Pt2NiAl (P4/mmm)

This crystal was derived from Pt2CuAl (P4/mmm) by replacing Cu by Ni.

The geometry is from r2SCAN (our DFT code, 500 eV cutoff) under symmetry constraints. Single-point runs followed with RPA@r2SCAN (VASP). Values from the hybrid HSE06 (our DFT code) and PBEsol (our DFT code) follow a separate relaxation.

Computing times, on virtual CPUs of a shared AMD EPYC server
Method | k-points | One run
r2SCAN (our DFT code) | 10×10×11 | 30 s on 1 CPU
PBEsol (our DFT code) | 10×10×11 | 22 s on 1 CPU
r2SCAN+rVV10 (our DFT code) | 10×10×11 | 46 s on 1 CPU
HSE12 (our DFT code) | 8×8×9 | 30 s on 4 CPUs
HSE06 (our DFT code) | 8×8×9 | 28 s on 4 CPUs
RPA@r2SCAN (VASP) | n/a | not given
PBEsol+DMFT (w2dynamics) | 16×16×16 | not given
One run is the wall time to compute the 4-atom cell from scratch, at fixed geometry with those k-points, plus any analysis of its bands, orbitals and charges, which differs between methods. The RPA's time for a cell covers about twenty starts of its program, on the primitive cell and several k-meshes, which count as one run. DMFT's k-points and times are for primitive cells, which can have fewer atoms, and one run covers its bands and all the iterations of its loop.

The properties listed below are for a state with no moment on Ni. Bulk Pt2NiAl was computed without spin, since parallel spins gain little or nothing in it. At its relaxed geometry under PBEsol, an antiparallel start keeps its moments and ends about 15 meV per magnetic atom lower, which may be the k-mesh's error, so whether it is magnetic is left open. The RPA's numerical error is about 5 meV per atom in a crystal with a clear gap and 15 in one without, or at times three times that, so it doesn't resolve smaller differences. Its formation energies count from magnetic elements whose own energies can be 0.1 to 0.2 eV per atom off. HSE06 tends to make a metal's bands too wide and its moments too large, so a GGA is often nearer to measurement. The density of states is a broadened average over interpolated bands, and can be 20% or more from the value at the Fermi level itself.

The crystal is tetragonal (P4/mmm). Its primitive cell in JSON:
{"lattice_angstrom": [[3.886, 0.0, 0.0], [0.0, 3.886, 0.0], [0.0, 0.0, 3.5707]], "species": ["Al", "Ni", "Pt", "Pt"], "fractional": [[0.5, 0.5, 0.0], [0.0, 0.0, 0.0], [0.0, 0.5, 0.5], [0.5, 0.0, 0.5]]}

Property | r2SCAN | HSE06 | PBEsol | RPA@r2SCAN
Formation energy (eV/atom) | −0.694 | −0.759 | −0.680 | −0.694
Volume per atom (Å³) | 13.48 | 13.41 | 13.35 | n/a
Bulk modulus (GPa) | n/a | 232 | 237 | n/a
Density of states at E_F (states/eV per atom) | 0.86 | 0.65 | 0.89 | n/a
Shear modulus (GPa) | n/a | 85 | 100 | n/a
Debye temperature from elasticity (K) | n/a | 337 | 366 | n/a
Highest phonon at Γ (cm⁻¹) | 278 | 277 | 286 | n/a

It has no band gap in r2SCAN, and the states at the Fermi level are mainly Ni d and Pt d. It has none in HSE12 or HSE06 either. Dynamical mean-field theory (PBEsol+DMFT in w2dynamics; U = 8.5 eV and J = 0.93 eV on Ni d) describes the paramagnet at 600 K. Such results depend on U and J. The paramagnet is a Fermi liquid. It has a mass enhancement of 1.7 and no large unscreened d moment.

At 0 K, r2SCAN finds no imaginary vibration at the zone centre.